Relaxed structures: Co3NiFe4

In Co3NiFe4, every Fe atom was replaced by Al, Ti, Hf or Pt. Each began in the structure of Co3NiFe4, and the atoms and the lattice relaxed within its symmetry.

Co3NiAl4 (Im-3m), spin-polarized, relaxed in PBE:
{"group": "Im-3m", "cell": {"a": 5.731}, "sites": [["Al", "8c", 0.25, 0.25, 0.25], ["Co", "6b", 0, 0, 0.5], ["Ni", "2a", 0, 0, 0]]}

Co3NiPt4 (Im-3m), held on the lattice of Co3NiFe4, spin-polarized, relaxed in PBE:
{"group": "Im-3m", "cell": {"a": 5.691}, "sites": [["Co", "6b", 0, 0, 0.5], ["Ni", "2a", 0, 0, 0], ["Pt", "8c", 0.25, 0.25, 0.25]]}
